Relaxed structures: SnGeSeTe

A uniaxial stress strained SnGeSeTe along [100]. Positive strain is tensile. Indices refer to the conventional cell of the ordered crystal (Pm). On the tetragonal axes of the simpler crystal in which Ge and Se aren't told apart, [100] is of the type <100>. The atoms and the rest of the lattice relaxed, so that the only stress is the imposed one.

SnGeSeTe (P4mm), -1.5% uniaxial strain along [100], relaxed in PBEsol (GPAW):
{"group": "Pm", "cell": {"a": 4.124, "b": 4.226, "c": 6.151, "beta": 90.04}, "sites": [["Ge", "1a", 0.9788, 0, 0.0369], ["Se", "1a", 0.9791, 0, 0.4545], ["Sn", "1b", 0.4791, 0.5, 0.4875], ["Te", "1b", 0.4789, 0.5, 0.979]]}

SnGeSeTe (P4mm), +1.5% uniaxial strain along [100], relaxed in PBEsol (GPAW):
{"group": "Pm", "cell": {"a": 4.249, "b": 4.147, "c": 6.147, "beta": 90.92}, "sites": [["Ge", "1a", 0.0109, 0, 0.0368], ["Se", "1a", 0.0283, 0, 0.4546], ["Sn", "1b", 0.5182, 0.5, 0.4872], ["Te", "1b", 0.5266, 0.5, 0.9794]]}

SnGeSeTe (P4mm), +3% uniaxial strain along [100], relaxed in PBEsol (GPAW):
{"group": "Pm", "cell": {"a": 4.312, "b": 4.12, "c": 6.147, "beta": 91.95}, "sites": [["Ge", "1a", 0.0029, 0, 0.0364], ["Se", "1a", 0.0371, 0, 0.4549], ["Sn", "1b", 0.5107, 0.5, 0.4864], ["Te", "1b", 0.5333, 0.5, 0.9802]]}

SnGeSeTe (P4mm), +3% uniaxial strain along [100], other dimensions held, relaxed in PBEsol (GPAW):
{"group": "Pm", "cell": {"a": 4.312, "b": 4.187, "c": 6.151, "beta": 90.03}, "sites": [["Ge", "1a", 0.0098, 0, 0.0371], ["Se", "1a", 0.0274, 0, 0.4544], ["Sn", "1b", 0.5075, 0.5, 0.4858], ["Te", "1b", 0.5393, 0.5, 0.9807]]}
